Crystal record: Mg2HgIn2Ga (Pm)

This crystal was derived from Mg2HgIn2Pb (Pm; itself made from Mg2Hg by substitution) by replacing Pb by Ga.

How was it computed?
The geometry is from PBEsol (VASP, 450 eV cutoff) under symmetry constraints. Values from the machine-learned potential MACE-MPA-0 follow a separate relaxation.

Computing times, on virtual CPUs of a shared server
Method | k-points | One run
PBEsol (VASP) | 5×8×4 | 2.3 min on 4 CPUs
r2SCAN (VASP) | 5×8×4 | 6.7 min on 8 CPUs
MACE-MPA-0 | n/a | under 1 s on 1 CPU
One run is the wall time to compute the 12-atom cell from scratch, at fixed geometry with those k-points, plus any analysis of its bands, orbitals and charges, which differs between methods.

The density of states is a broadened average over interpolated bands, and can be 20% or more from the value at the Fermi level itself.

Where are the atoms?
The crystal is monoclinic (Pm). Its primitive cell in POSCAR format:
Mg2HgIn2Ga
1.0
-0.1645 6.3547 0
0 0 4.5133
9.1071 0.2527 0
Mg In Hg Ga
4 4 2 2
Direct
0.4198 0 0.2218
0.928 0 0.2682
0.075 0.5 0.7234
0.6552 0.5 0.4446
0.5688 0.5 0.7819
0.348 0 0.5602
0.1622 0.5 0.0673
0.828 0 0.9283
0.6772 0.5 0.1344
0.8537 0 0.5837
0.3143 0 0.8943
0.1699 0.5 0.3919

What does the calculation predict?
Formation energy (eV/atom): PBEsol gives −0.107, MACE-MPA-0 gives −0.074
Volume per atom (Å³): PBEsol gives 21.78, MACE-MPA-0 gives 23.02
Bulk modulus (GPa): MACE-MPA-0 gives 38
Density of states within 0.4 eV of E_F (states/eV per atom): PBEsol gives 0.39

It has no band gap in PBEsol. Local-orbital rev-vdW-DF2 in the program CP2K has no result, as it failed a test of convergence.

What is known of its stability?
At 0 K, MACE-MPA-0 finds no imaginary vibration in a supercell of 48 atoms.